Relaxed structures from a DFT study of Ir on Si's site in SiO2 (P3221)

They can include metastable forms and reference structures, such as a clean host or a free molecule. Learned potentials proposed many of the starting structures, and made any amorphous part.

A periodic cell (IrO48Si23, charge -1, atomic moments summing to 1.8 μB), relaxed in r2SCAN:
72
Lattice="-4.9196 -8.521 0 -9.8392 0 0 0 0 -10.8317" pbc="T T T"
Si -13.424 -6.284 -10.766
Si -6.109 -1.966 -10.746
O -9.506 -2.044 -10.482
O -6.992 -5.965 -10.292
O -11.933 -6.123 -10.182
O -4.615 -1.75 -10.178
O -9.388 -6.684 -9.71
O -2.159 -2.539 -9.728
O -4.587 -6.656 -9.56
O -7.108 -2.403 -9.557
Si -10.864 -6.658 -9.07
Si -8.654 -2.157 -9.108
Si -6.089 -6.435 -9.024
Si -3.597 -2.263 -9.035
O -11.138 -8.185 -8.644
O -6.62 -7.81 -8.38
O -4.112 -3.635 -8.363
O -9.115 -3.499 -8.312
O -8.956 -0.786 -8.332
O -10.836 -5.516 -7.904
O -6.126 -5.256 -7.911
O -3.484 -1.135 -7.897
Si -10.011 -4.298 -7.234
Si -5.092 -4.224 -7.211
Ir -7.524 -0.006 -7.221
Si -2.569 0.001 -7.22
O -8.403 -7.384 -6.544
O -11.044 -3.259 -6.541
O -5.915 -3.006 -6.538
O -13.871 -7.737 -6.113
O -4.202 -5.027 -6.131
O -9.035 -4.885 -6.078
O -1.703 -0.71 -6.057
O -6.216 -0.339 -5.799
Si -8.516 -6.256 -5.406
Si -11.007 -2.088 -5.421
Si -5.942 -1.865 -5.371
Si -3.734 -6.366 -5.335
O -12.027 -6.12 -4.888
O -9.505 -1.871 -4.884
O -7.077 -5.98 -4.715
O -4.466 -1.842 -4.73
O -9.533 -6.768 -4.262
O -7.011 -2.399 -4.259
O -2.07 -2.564 -4.154
O -4.585 -6.48 -3.962
Si -11.027 -6.551 -3.697
Si -8.502 -2.236 -3.676
Si -6.113 -6.435 -3.497
Si -3.54 -2.331 -3.527
O -6.576 -7.89 -2.968
O -9.008 -3.613 -2.998
O -11.548 -7.863 -2.926
O -4.169 -3.659 -2.871
O -10.952 -5.366 -2.598
O -8.529 -1.088 -2.532
O -3.502 -1.175 -2.398
O -6.147 -5.357 -2.291
Si -10.024 -4.248 -1.913
Si -12.505 -8.519 -1.806
Si -7.502 -8.52 -1.805
Si -5.103 -4.269 -1.696
O -11.068 -3.159 -1.321
O -8.429 -7.347 -1.216
O -13.45 -7.426 -1.084
O -6.029 -3.145 -1.02
O -9.098 -4.865 -0.736
O -6.636 -0.653 -0.68
O -4.095 -4.904 -0.604
O -1.658 -0.626 -0.639
Si -8.465 -6.194 -0.085
Si -11.034 -2.083 -0.113

A periodic cell (IrO48Si23, charge +1), relaxed in r2SCAN:
72
Lattice="-4.9196 -8.521 0 -9.8392 0 0 0 0 -10.8317" pbc="T T T"
Si -3.638 -6.234 -10.819
Si -6.058 -1.926 -10.823
O -7.03 -6.054 -10.261
O -11.989 -5.919 -10.251
O -9.513 -1.825 -10.277
O -4.581 -1.715 -10.215
O -9.483 -6.724 -9.716
O -2.136 -2.514 -9.663
O -4.572 -6.759 -9.603
O -7.029 -2.386 -9.598
Si -10.939 -6.42 -9.15
Si -8.537 -2.216 -9.064
Si -6.075 -6.538 -9.043
Si -3.602 -2.252 -9.044
O -11.521 -7.933 -8.707
O -6.598 -7.91 -8.379
O -4.163 -3.634 -8.42
O -9.017 -3.578 -8.345
O -8.714 -0.954 -7.998
O -10.88 -5.424 -7.889
O -6.068 -5.384 -7.902
O -3.556 -1.152 -7.859
Si -5.105 -4.262 -7.277
Si -9.969 -4.247 -7.22
Si -2.609 -0.015 -7.214
Ir -12.33 -8.406 -7.101
O -8.473 -7.38 -6.592
O -10.941 -3.137 -6.577
O -6.016 -3.103 -6.588
O -13.795 -7.544 -6.346
O -9.049 -4.88 -6.058
O -4.164 -4.906 -6.117
O -1.721 -0.65 -6.02
O -6.264 -0.551 -5.864
Si -8.524 -6.266 -5.424
Si -10.972 -2.019 -5.405
Si -3.705 -6.219 -5.33
Si -5.953 -2.119 -5.324
O -11.989 -6.15 -4.918
O -7.067 -6.026 -4.774
O -4.484 -1.922 -4.758
O -9.483 -1.752 -4.825
O -9.534 -6.777 -4.268
O -2.049 -2.576 -4.185
O -7.045 -2.481 -4.222
O -4.608 -6.594 -4.07
Si -11.004 -6.537 -3.66
Si -8.532 -2.247 -3.611
Si -6.131 -6.473 -3.535
Si -3.51 -2.363 -3.539
O -11.556 -7.892 -2.994
O -6.587 -7.903 -2.959
O -9.063 -3.635 -3.005
O -4.121 -3.714 -2.909
O -10.982 -5.365 -2.553
O -6.139 -5.345 -2.381
O -3.503 -1.2 -2.428
O -8.482 -1.129 -2.449
Si -10.023 -4.258 -1.864
Si -12.477 -8.493 -1.806
Si -5.135 -4.242 -1.755
Si -2.601 -0.021 -1.803
O -8.485 -7.394 -1.213
O -13.406 -7.344 -1.157
O -10.968 -3.126 -1.207
O -6.037 -3.051 -1.151
O -9.08 -4.891 -0.708
O -4.239 -4.865 -0.571
O -6.599 -0.558 -0.646
O -1.674 -0.611 -0.621
Si -8.493 -6.252 -0.079
Si -11.004 -2.021 -0.028

A periodic cell (IrO48Si23, charge +1, atomic moments summing to 1.8 μB), relaxed in r2SCAN:
72
Lattice="-4.9196 -8.521 0 -9.8392 0 0 0 0 -10.8317" pbc="T T T"
Si -3.628 -6.246 -10.818
Si -6.07 -1.951 -10.826
O -9.532 -1.933 -10.423
O -7.006 -6.011 -10.278
O -11.974 -6.016 -10.227
O -4.611 -1.722 -10.187
O -9.433 -6.704 -9.716
O -2.153 -2.511 -9.683
O -4.575 -6.707 -9.588
O -7.062 -2.458 -9.633
Si -8.588 -2.257 -9.179
Si -10.896 -6.475 -9.139
Si -6.08 -6.487 -9.038
Si -3.608 -2.251 -9.033
O -11.314 -8.035 -8.662
O -6.588 -7.867 -8.376
O -4.14 -3.632 -8.389
O -9.081 -3.509 -8.308
O -8.712 -0.814 -8.34
O -10.872 -5.456 -7.892
O -6.104 -5.324 -7.907
O -3.535 -1.134 -7.869
Si -5.094 -4.258 -7.251
Si -7.512 -8.52 -7.219
Si -10.006 -4.259 -7.203
Ir -7.455 -0.004 -7.219
O -8.457 -7.382 -6.577
O -11.012 -3.183 -6.553
O -5.956 -3.062 -6.555
O -4.167 -5.018 -6.155
O -13.616 -7.709 -6.093
O -9.054 -4.879 -6.061
O -1.677 -0.652 -6.054
O -6.371 -0.481 -5.786
Si -8.524 -6.261 -5.416
Si -10.99 -2.034 -5.409
Si -3.661 -6.256 -5.272
Si -5.962 -2.042 -5.308
O -9.481 -1.818 -4.865
O -11.976 -6.039 -4.819
O -7.066 -6.007 -4.769
O -4.491 -1.831 -4.744
O -9.526 -6.783 -4.26
O -7.039 -2.485 -4.21
O -2.068 -2.524 -4.167
O -4.604 -6.569 -4.024
Si -10.985 -6.546 -3.624
Si -8.535 -2.259 -3.626
Si -6.135 -6.46 -3.528
Si -3.535 -2.319 -3.533
O -11.556 -7.905 -2.979
O -6.604 -7.896 -2.972
O -9.072 -3.635 -2.99
O -4.138 -3.69 -2.939
O -10.927 -5.43 -2.467
O -8.511 -1.121 -2.48
O -6.145 -5.344 -2.36
O -3.541 -1.172 -2.403
Si -12.499 -8.507 -1.81
Si -7.541 -8.511 -1.81
Si -10.029 -4.25 -1.845
Si -5.114 -4.249 -1.767
O -11.062 -3.149 -1.264
O -8.473 -7.33 -1.232
O -6.012 -3.063 -1.155
O -13.431 -7.37 -1.145
O -9.073 -4.819 -0.66
O -4.177 -4.867 -0.606
O -6.64 -0.589 -0.638
O -1.703 -0.605 -0.631
Si -8.472 -6.2 -0.085
Si -1.223 -2.043 -0.087

A periodic cell (IrO48Si23, charge +3), relaxed in r2SCAN:
72
Lattice="-4.9196 -8.521 0 -9.8392 0 0 0 0 -10.8317" pbc="T T T"
Si -10.96 -1.983 -10.813
O -7.085 -6.032 -10.209
O -12.019 -5.921 -10.24
O -9.488 -1.735 -10.151
O -4.554 -1.677 -10.209
O -9.542 -6.774 -9.695
O -6.983 -2.463 -9.655
O -4.603 -6.747 -9.62
O -2.114 -2.494 -9.647
Si -10.979 -6.399 -9.133
Si -8.462 -2.338 -9.082
Si -6.097 -6.528 -9.03
Si -3.589 -2.247 -9.04
O -11.699 -7.896 -8.66
O -6.598 -7.917 -8.378
O -9.005 -3.676 -8.387
O -4.17 -3.634 -8.447
O -10.914 -5.439 -7.85
O -6.036 -5.406 -7.856
O -3.547 -1.172 -7.829
O -8.456 -1.282 -7.722
Si -5.1 -4.236 -7.29
Si -9.966 -4.272 -7.208
Si -2.607 -0.016 -7.207
Ir -12.419 -8.367 -7.029
O -8.487 -7.4 -6.577
O -10.882 -3.106 -6.593
O -6.028 -3.092 -6.596
O -13.795 -7.305 -6.537
O -4.139 -4.788 -6.078
O -9.046 -4.893 -6.047
O -1.664 -0.621 -6.033
O -6.32 -0.579 -5.919
Si -8.52 -6.279 -5.409
Si -10.937 -2 -5.41
Si -3.701 -6.094 -5.293
Si -5.941 -2.152 -5.308
O -11.974 -6.22 -4.961
O -7.056 -6.039 -4.781
O -4.486 -1.867 -4.755
O -9.453 -1.712 -4.811
O -9.526 -6.779 -4.245
O -2.036 -2.565 -4.215
O -7.034 -2.464 -4.204
O -4.605 -6.61 -4.103
Si -10.995 -6.54 -3.647
Si -3.49 -2.348 -3.554
Si -8.524 -2.238 -3.587
Si -6.129 -6.476 -3.536
O -11.562 -7.881 -2.972
O -4.099 -3.728 -2.969
O -9.058 -3.64 -3.008
O -6.577 -7.9 -2.948
O -11.011 -5.322 -2.587
O -6.123 -5.332 -2.4
O -3.455 -1.23 -2.403
O -8.472 -1.143 -2.407
Si -10.019 -4.26 -1.862
Si -12.48 -8.487 -1.781
Si -5.111 -4.226 -1.794
Si -2.574 -0.032 -1.784
O -8.478 -7.433 -1.176
O -13.426 -7.338 -1.161
O -10.879 -3.091 -1.153
O -5.978 -2.997 -1.214
O -9.111 -4.939 -0.708
O -4.23 -4.843 -0.594
O -1.615 -0.584 -0.604
O -6.605 -0.531 -0.603
Si -8.528 -6.29 -0.046
Si -3.665 -6.223 0
Si -6.011 -1.91 -0.023

A periodic cell (IrO48Si23, charge +3, atomic moments summing to 1.8 μB), relaxed in r2SCAN:
72
Lattice="-4.9196 -8.521 0 -9.8392 0 0 0 0 -10.8317" pbc="T T T"
O -11.98 -5.996 -10.242
O -6.999 -6.011 -10.242
O -9.529 -1.787 -10.234
O -4.603 -1.715 -10.203
O -9.453 -6.686 -9.68
O -2.143 -2.498 -9.66
O -4.552 -6.78 -9.602
O -7.037 -2.447 -9.613
Si -10.908 -6.384 -9.139
Si -8.552 -2.396 -9.138
Si -6.056 -6.533 -9.035
Si -3.612 -2.245 -9.039
O -11.435 -7.957 -8.622
O -6.592 -7.911 -8.392
O -9.078 -3.701 -8.39
O -4.154 -3.635 -8.419
O -6.015 -5.412 -7.86
O -3.566 -1.143 -7.855
O -10.948 -5.461 -7.83
O -8.661 -1.229 -7.831
Si -5.098 -4.238 -7.271
Ir -12.427 -8.485 -7.194
Si -10.013 -4.285 -7.182
Si -2.609 -0.005 -7.224
O -8.479 -7.383 -6.588
O -13.645 -7.291 -6.581
O -10.939 -3.124 -6.58
O -6.037 -3.069 -6.621
O -1.672 -0.62 -6.054
O -9.068 -4.889 -6.035
O -4.164 -4.8 -6.05
O -6.455 -0.57 -5.858
Si -8.53 -6.277 -5.407
Si -10.978 -1.998 -5.41
Si -3.654 -6.1 -5.292
Si -5.982 -2.152 -5.312
O -11.966 -6.082 -4.845
O -7.068 -6.023 -4.775
O -4.53 -1.849 -4.761
O -9.475 -1.746 -4.841
O -9.531 -6.804 -4.251
O -4.614 -6.709 -4.186
O -7.063 -2.519 -4.212
O -2.078 -2.521 -4.202
Si -10.981 -6.552 -3.606
Si -6.114 -6.516 -3.571
Si -8.554 -2.265 -3.609
Si -3.537 -2.315 -3.55
O -11.566 -7.92 -2.993
O -6.595 -7.932 -2.983
O -9.1 -3.652 -3.014
O -4.117 -3.697 -2.949
O -10.944 -5.421 -2.46
O -6.051 -5.398 -2.412
O -8.501 -1.156 -2.441
O -3.537 -1.178 -2.411
Si -12.493 -8.518 -1.805
Si -10.012 -4.263 -1.827
Si -5.097 -4.257 -1.778
Si -2.615 -0.004 -1.803
O -13.423 -7.361 -1.174
O -8.462 -7.352 -1.202
O -10.953 -3.118 -1.185
O -6.023 -3.086 -1.167
O -9.04 -4.837 -0.66
O -4.189 -4.866 -0.589
O -6.643 -0.592 -0.622
O -1.675 -0.591 -0.624
Si -8.458 -6.219 -0.06
Si -3.637 -6.253 -0.004
Si -6.056 -1.962 -0.014
Si -1.183 -1.999 -0.025

A periodic cell (IrO48Si23, charge -3), relaxed in r2SCAN:
72
Lattice="-4.9196 -8.521 0 -9.8392 0 0 0 0 -10.8317" pbc="T T T"
Si -13.305 -6.25 -10.752
Si -10.922 -1.96 -10.769
Si -8.652 -6.306 -10.695
Si -6.203 -1.955 -10.624
O -4.605 -1.854 -10.164
O -7.17 -6.013 -10.135
O -9.482 -1.77 -10.112
O -11.935 -5.962 -9.981
O -4.669 -6.572 -9.725
O -7.199 -2.946 -9.725
O -6.656 -0.564 -9.667
O -2.127 -2.437 -9.636
O -9.582 -6.78 -9.482
Si -6.085 -6.394 -9.007
Si -3.596 -2.223 -8.999
Si -8.545 -2.502 -8.942
Si -11.077 -6.693 -8.727
O -9.317 -3.917 -8.605
O -6.529 -7.798 -8.335
O -4.021 -3.594 -8.26
Ir -12.125 -8.487 -7.945
O -6.044 -5.241 -7.876
O -3.511 -1.039 -7.886
O -10.993 -5.521 -7.578
O -8.461 -1.731 -7.574
Si -7.5 -8.433 -7.218
Si -10.053 -4.286 -7.228
Si -5.061 -4.167 -7.157
O -13.48 -7.401 -6.736
O -8.384 -7.258 -6.56
O -10.997 -3.111 -6.632
O -5.905 -2.946 -6.553
O -8.998 -4.739 -6.057
O -6.498 -0.305 -6.063
O -4.253 -4.901 -5.983
O -1.716 -0.592 -6.039
Si -13.5 -6.374 -5.554
Si -1.25 -2.021 -5.456
Si -6.127 -1.732 -5.485
Si -8.515 -6.136 -5.408
O -12.088 -5.983 -4.826
O -7.089 -5.92 -4.683
O -9.694 -1.859 -4.718
O -4.711 -1.57 -4.671
O -4.654 -6.84 -4.309
O -9.569 -6.643 -4.298
O -2.314 -2.522 -4.345
O -7.146 -2.324 -4.341
Si -11.051 -6.412 -3.694
Si -6.045 -6.509 -3.584
Si -8.57 -2.164 -3.63
Si -3.711 -2.21 -3.596
O -11.522 -7.751 -2.956
O -4.259 -3.576 -2.968
O -6.676 -7.849 -2.929
O -8.917 -3.537 -2.829
O -10.939 -5.214 -2.603
O -8.619 -0.914 -2.609
O -5.893 -5.467 -2.368
O -3.469 -1.173 -2.379
Si -7.483 -0.03 -1.861
Si -9.972 -4.21 -1.797
Si -7.527 -8.511 -1.724
Si -5.005 -4.273 -1.702
O -6.496 -1.036 -1.15
O -10.885 -3.056 -1.136
O -8.518 -7.458 -1.014
O -13.193 -7.5 -0.938
O -5.908 -3.317 -0.858
O -3.835 -4.945 -0.795
O -9.183 -4.996 -0.643
O -1.596 -0.572 -0.602

A periodic cell (IrO48Si23, charge -3, atomic moments summing to 1.8 μB), relaxed in r2SCAN:
72
Lattice="-4.9196 -8.521 0 -9.8392 0 0 0 0 -10.8317" pbc="T T T"
Si -3.641 -6.199 -10.808
Si -10.918 -1.999 -10.776
Si -8.708 -6.297 -10.692
Si -6.107 -1.852 -10.518
O -4.442 -2.011 -10.329
O -7.225 -6.041 -10.104
O -12.058 -5.935 -10.118
O -9.478 -1.751 -10.138
O -7.215 -2.911 -9.852
O -4.724 -6.704 -9.72
O -2.052 -2.546 -9.608
O -9.709 -6.694 -9.511
O -6.132 -0.824 -9.138
Si -6.132 -6.466 -8.996
Si -8.518 -2.487 -8.985
Si -3.552 -2.314 -9.04
Si -11.226 -6.597 -8.808
O -9.252 -3.913 -8.617
O -6.579 -7.863 -8.329
O -4.055 -3.662 -8.305
Ir -12.202 -8.378 -7.95
O -6.043 -5.32 -7.864
O -3.477 -1.155 -7.901
O -11.143 -5.364 -7.718
O -8.448 -1.688 -7.63
Si -10.065 -4.274 -7.278
Si -5.072 -4.216 -7.176
Si -2.609 0 -7.207
O -13.542 -7.409 -6.723
O -8.453 -7.368 -6.569
O -10.896 -3.064 -6.601
O -5.963 -3.038 -6.569
O -9.07 -4.86 -6.12
O -6.346 -0.387 -6.061
O -4.223 -4.894 -5.991
O -1.711 -0.6 -6.006
Si -3.687 -6.373 -5.539
Si -6.04 -1.815 -5.489
Si -8.56 -6.226 -5.437
Si -10.963 -1.982 -5.42
O -12.086 -6.069 -4.836
O -4.563 -1.777 -4.768
O -7.123 -5.987 -4.742
O -9.549 -1.735 -4.723
O -4.677 -6.783 -4.276
O -9.575 -6.699 -4.276
O -2.118 -2.518 -4.253
O -7.043 -2.367 -4.299
Si -11.06 -6.475 -3.681
Si -6.079 -6.42 -3.575
Si -8.477 -2.189 -3.613
Si -3.576 -2.245 -3.604
O -11.509 -7.813 -2.921
O -8.96 -3.586 -2.931
O -4.072 -3.587 -2.885
O -6.636 -7.724 -2.797
O -10.965 -5.262 -2.601
O -5.999 -5.235 -2.486
O -3.463 -1.088 -2.479
O -8.488 -1.047 -2.471
Si -12.439 -8.478 -1.772
Si -9.98 -4.23 -1.846
Si -7.544 -8.489 -1.699
Si -5.11 -4.089 -1.733
O -10.87 -3.068 -1.169
O -13.386 -7.323 -1.143
O -5.998 -2.936 -1.12
O -8.572 -7.491 -0.964
O -9.155 -4.992 -0.698
O -6.591 -0.61 -0.679
O -4.189 -4.836 -0.624
O -1.655 -0.622 -0.58

A periodic cell (IrO48Si23, charge -2, atomic moments summing to 0.9 μB), relaxed in r2SCAN:
72
Lattice="-4.9196 -8.521 0 -9.8392 0 0 0 0 -10.8317" pbc="T T T"
Si -13.417 -6.296 -10.734
Si -6.116 -1.98 -10.732
O -9.489 -2.161 -10.52
O -7.029 -5.951 -10.285
O -4.612 -1.756 -10.186
O -11.933 -6.138 -10.146
O -9.413 -6.722 -9.715
O -2.161 -2.546 -9.742
O -7.119 -2.421 -9.562
O -4.618 -6.58 -9.549
Si -8.658 -2.067 -9.108
Si -10.882 -6.727 -9.023
Si -6.115 -6.392 -9.011
Si -3.596 -2.263 -9.042
O -11.149 -8.241 -8.637
O -8.982 -0.615 -8.58
O -6.635 -7.771 -8.368
O -4.107 -3.628 -8.357
O -9.125 -3.399 -8.26
O -10.788 -5.52 -7.913
O -6.166 -5.201 -7.915
O -3.466 -1.125 -7.917
Si -7.483 -8.517 -7.217
Si -9.996 -4.285 -7.241
Si -5.096 -4.206 -7.2
Ir -7.556 -0.101 -7.195
O -8.386 -7.386 -6.523
O -11.067 -3.299 -6.515
O -5.873 -2.973 -6.517
O -4.215 -5.083 -6.173
O -13.906 -7.819 -6.052
O -9.014 -4.879 -6.084
O -1.71 -0.737 -6.064
O -6.138 -0.234 -5.728
Si -3.737 -6.423 -5.369
Si -8.513 -6.249 -5.4
Si -11.016 -2.112 -5.419
Si -5.946 -1.775 -5.389
O -12.04 -6.116 -4.906
O -9.518 -1.9 -4.881
O -7.073 -5.981 -4.702
O -4.466 -1.851 -4.72
O -7.003 -2.374 -4.269
O -9.523 -6.743 -4.247
O -2.071 -2.571 -4.14
O -4.572 -6.444 -3.963
Si -11.039 -6.551 -3.727
Si -8.49 -2.225 -3.687
Si -6.095 -6.437 -3.497
Si -3.546 -2.335 -3.523
O -6.553 -7.9 -2.97
O -8.988 -3.593 -2.976
O -11.554 -7.829 -2.897
O -4.175 -3.659 -2.861
O -10.961 -5.343 -2.646
O -8.54 -1.06 -2.557
O -3.479 -1.185 -2.385
O -6.141 -5.376 -2.273
Si -10.036 -4.247 -1.931
Si -12.508 -8.518 -1.8
Si -2.554 -0.01 -1.8
Si -5.09 -4.287 -1.685
O -11.099 -3.165 -1.351
O -8.407 -7.362 -1.215
O -13.457 -7.456 -1.038
O -6.015 -3.175 -0.994
O -9.138 -4.902 -0.756
O -6.624 -0.688 -0.713
O -4.058 -4.926 -0.624
O -1.626 -0.636 -0.635
Si -8.496 -6.213 -0.078
Si -11.018 -2.109 -0.122

A periodic cell (IrO48Si23, atomic moments summing to 2.7 μB), relaxed in r2SCAN:
72
Lattice="-4.9196 -8.521 0 -9.8392 0 0 0 0 -10.8317" pbc="T T T"
Si -13.437 -6.281 -10.784
Si -6.086 -1.969 -10.78
O -9.524 -2 -10.48
O -7.002 -5.982 -10.295
O -11.949 -6.141 -10.173
O -4.612 -1.748 -10.171
O -9.391 -6.698 -9.704
O -2.154 -2.537 -9.709
O -4.592 -6.671 -9.574
O -7.092 -2.428 -9.592
Si -8.629 -2.183 -9.161
Si -10.857 -6.605 -9.074
Si -6.095 -6.453 -9.036
Si -3.597 -2.269 -9.027
O -11.13 -8.145 -8.57
O -6.602 -7.835 -8.379
O -4.113 -3.647 -8.364
O -8.822 -0.728 -8.424
O -9.118 -3.447 -8.286
O -10.839 -5.484 -7.9
O -6.133 -5.28 -7.917
O -3.499 -1.143 -7.88
Si -7.5 -8.519 -7.221
Si -10.014 -4.269 -7.214
Si -5.097 -4.25 -7.229
Ir -7.532 -0.001 -7.223
O -8.419 -7.374 -6.563
O -11.049 -3.234 -6.531
O -5.921 -3.033 -6.545
O -4.208 -5.073 -6.152
O -9.036 -4.872 -6.074
O -1.684 -0.681 -6.061
O -13.746 -7.788 -6.03
O -6.218 -0.378 -5.87
Si -8.518 -6.251 -5.413
Si -11.014 -2.065 -5.408
Si -5.939 -1.917 -5.366
Si -3.713 -6.338 -5.284
O -12.014 -6.097 -4.855
O -9.51 -1.85 -4.87
O -7.074 -5.985 -4.73
O -4.474 -1.823 -4.736
O -9.534 -6.774 -4.271
O -7.03 -2.385 -4.267
O -2.081 -2.54 -4.151
O -4.604 -6.529 -3.965
Si -11.008 -6.552 -3.664
Si -8.518 -2.24 -3.658
Si -6.137 -6.45 -3.496
Si -3.551 -2.326 -3.524
O -11.548 -7.892 -2.953
O -6.61 -7.898 -2.97
O -9.022 -3.625 -2.998
O -4.166 -3.681 -2.909
O -10.939 -5.397 -2.543
O -8.519 -1.108 -2.503
O -3.542 -1.179 -2.39
O -6.147 -5.362 -2.301
Si -10.023 -4.248 -1.89
Si -7.576 0.001 -1.805
Si -2.619 0 -1.804
Si -5.098 -4.272 -1.721
O -11.072 -3.158 -1.31
O -8.465 -7.343 -1.221
O -13.439 -7.411 -1.11
O -6.013 -3.12 -1.074
O -9.094 -4.843 -0.701
O -6.63 -0.629 -0.655
O -4.102 -4.895 -0.609
O -1.692 -0.623 -0.636
Si -8.473 -6.196 -0.087
Si -1.218 -2.073 -0.113

A periodic cell (IrO48Si23, charge +2, atomic moments summing to 0.9 μB), relaxed in r2SCAN:
72
Lattice="-4.9196 -8.521 0 -9.8392 0 0 0 0 -10.8317" pbc="T T T"
O -9.534 -1.877 -10.354
O -7 -6.03 -10.281
O -11.988 -6.012 -10.223
O -4.596 -1.71 -10.196
O -9.443 -6.67 -9.698
O -2.144 -2.511 -9.667
O -4.563 -6.759 -9.599
O -7.04 -2.398 -9.596
Si -8.574 -2.306 -9.165
Si -6.074 -6.531 -9.052
Si -10.892 -6.375 -9.134
Si -3.606 -2.251 -9.033
O -11.291 -7.944 -8.542
O -6.593 -7.909 -8.394
O -4.159 -3.638 -8.416
O -9.042 -3.555 -8.301
O -8.746 -0.885 -8.192
O -10.908 -5.391 -7.874
O -6.076 -5.384 -7.904
O -3.553 -1.149 -7.851
Si -5.091 -4.284 -7.28
Ir -12.397 -8.517 -7.225
Si -7.531 -8.519 -7.221
Si -10.001 -4.232 -7.17
O -8.475 -7.362 -6.606
O -10.974 -3.118 -6.554
O -5.992 -3.125 -6.566
O -13.659 -7.64 -6.24
O -4.134 -4.976 -6.16
O -9.072 -4.874 -6.028
O -1.696 -0.612 -6.034
O -6.348 -0.565 -5.926
Si -8.522 -6.266 -5.419
Si -1.152 -1.988 -5.391
Si -3.652 -6.211 -5.282
Si -5.961 -2.131 -5.315
O -11.957 -6.103 -4.854
O -7.058 -6.017 -4.785
O -4.507 -1.849 -4.758
O -9.483 -1.747 -4.841
O -9.513 -6.807 -4.259
O -7.059 -2.468 -4.222
O -2.073 -2.515 -4.168
O -4.608 -6.632 -4.086
Si -10.968 -6.564 -3.621
Si -8.551 -2.245 -3.611
Si -6.135 -6.483 -3.545
Si -3.539 -2.316 -3.532
O -11.545 -7.928 -2.993
O -6.609 -7.906 -2.972
O -9.089 -3.634 -3.013
O -4.144 -3.687 -2.938
O -10.936 -5.425 -2.484
O -6.115 -5.358 -2.388
O -3.555 -1.17 -2.405
O -8.499 -1.137 -2.443
Si -10.025 -4.253 -1.852
Si -12.486 -8.506 -1.806
Si -7.549 -8.516 -1.807
Si -5.12 -4.247 -1.764
O -13.416 -7.351 -1.172
O -8.488 -7.342 -1.222
O -11.024 -3.142 -1.235
O -6.033 -3.069 -1.144
O -9.061 -4.823 -0.671
O -4.199 -4.864 -0.589
O -6.631 -0.568 -0.617
O -1.706 -0.603 -0.627
Si -8.468 -6.205 -0.087
Si -1.22 -2.029 -0.068
Si -3.64 -6.248 0.001
Si -6.054 -1.938 0.001

A periodic cell (IrO48Si23, charge -5), relaxed in r2SCAN:
72
Lattice="-4.9196 -8.521 0 -9.8392 0 0 0 0 -10.8317" pbc="T T T"
Si -6.18 -2.096 -10.83
Si -8.649 -6.262 -10.711
Si -13.169 -6.352 -10.55
O -7.033 -0.523 -10.545
O -9.531 -2.251 -10.328
O -11.732 -5.488 -10.179
O -4.71 -1.694 -10.127
O -7.297 -5.831 -9.978
O -4.785 -6.066 -9.76
O -2.237 -2.509 -9.698
O -9.621 -6.839 -9.582
O -7.109 -2.808 -9.626
Si -11.16 -6.495 -8.996
Si -8.556 -2.442 -9.008
Si -3.666 -2.158 -9.023
Si -6.112 -6.167 -8.934
Ir -12.646 -8.059 -8.785
O -6.463 -7.638 -8.305
O -9.049 -3.847 -8.305
O -4.123 -3.447 -8.177
O -8.773 -1.262 -8.002
O -3.404 -0.944 -7.98
O -10.886 -5.54 -7.655
O -6.131 -5.109 -7.704
Si -7.394 -8.394 -7.233
O -13.496 -7.098 -7.098
Si -9.992 -4.342 -7.113
Si -5.111 -4.038 -7.03
O -8.34 -7.312 -6.506
O -10.916 -3.153 -6.505
O -5.974 -2.835 -6.421
O -1.628 -0.626 -6.081
O -9.094 -4.877 -5.866
O -4.207 -4.798 -5.92
Si -13.501 -6.372 -5.714
O -6.624 -0.25 -5.606
Si -10.979 -1.996 -5.374
Si -8.586 -6.29 -5.284
Si -6.151 -1.67 -5.245
O -12.163 -6.192 -4.79
O -4.756 -6.945 -4.599
O -9.578 -1.776 -4.65
O -4.623 -1.65 -4.612
O -7.19 -6.013 -4.537
O -9.639 -6.911 -4.249
O -7.111 -2.46 -4.155
O -2.206 -2.445 -4.241
Si -11.141 -6.672 -3.635
Si -5.974 -6.584 -3.625
Si -3.636 -2.206 -3.501
Si -8.522 -2.145 -3.458
O -6.503 -7.94 -2.908
O -9.013 -3.56 -2.816
O -4.168 -3.549 -2.846
O -10.945 -5.311 -2.739
O -11.486 -7.828 -2.609
O -5.722 -5.521 -2.46
O -8.621 -0.986 -2.35
O -3.421 -1.122 -2.318
Si -10.096 -4.291 -1.867
Si -7.392 -8.519 -1.695
Si -4.823 -4.424 -1.633
O -6.35 -1.536 -1.556
Si -7.416 -0.201 -1.429
O -11.113 -3.167 -1.288
O -8.293 -7.384 -1.005
O -13.321 -7.473 -0.935
O -3.629 -5.087 -0.861
O -9.246 -5.014 -0.701
O -5.753 -3.639 -0.616
O -1.536 -0.663 -0.561
Si -11.018 -2.157 -0.03
